Tetragonal Ga5P4Sb from first principles

The starting structure is that of GaP (F-43m), with 1/5 of the P replaced by Sb in one ordered arrangement.

How was it computed?
The geometry is from PBEsol (VASP, 450 eV cutoff) under symmetry constraints. Values from the machine-learned potential SevenNet-0 follow a separate relaxation.

Computing times, on virtual CPUs of a shared server
Method | k-points | One run
PBEsol (VASP) | 7×7×7 | 4.7 min on 1 CPU
SevenNet-0 | n/a | under 1 s on 1 CPU
One run is the wall time to compute the 10-atom cell from scratch, at fixed geometry with those k-points, plus any analysis of its bands, orbitals and charges, which differs between methods.

The formation energy's elemental references include orthorhombic P.

Where are the atoms?
The crystal is tetragonal (I-4m2). Its primitive cell in POSCAR format:
Ga5P4Sb
1.0
0 -3.9384 0
-3.9384 0 0
1.9692 -1.9692 -13.9226
P Ga Sb
4 5 1
Direct
0.3568 0.1432 0.2865
0.1432 0.3568 0.7135
0.5477 0.9523 0.9046
0.9523 0.5477 0.0954
0 0 0
0.4046 0.5954 0.1908
0.8092 0.1908 0.3816
0.1908 0.8092 0.6184
0.5954 0.4046 0.8092
0.75 0.75 0.5

What is known of its stability?
At 0 K, PBEsol finds no imaginary vibration at the zone centre.

What does the calculation predict?
Property | PBEsol | SevenNet-0
Band gap (eV) | 0.68 | n/a
Formation energy (eV/atom) | −0.305 | −0.342
Volume per atom (Å³) | 21.60 | 22.21
Bulk modulus (GPa) | 76 | 66
Harmonic-mean electron mass (m_e) | 0.139 | n/a
Harmonic-mean hole mass (m_e) | 0.18 | n/a
Shear modulus (GPa) | 47 | 25
Highest TO phonon at Γ (cm⁻¹) | 366 | 322

In PBEsol the gap is direct; the valence edge is mainly Sb p, P p and Ga p; the conduction edge is mainly Ga s and P s.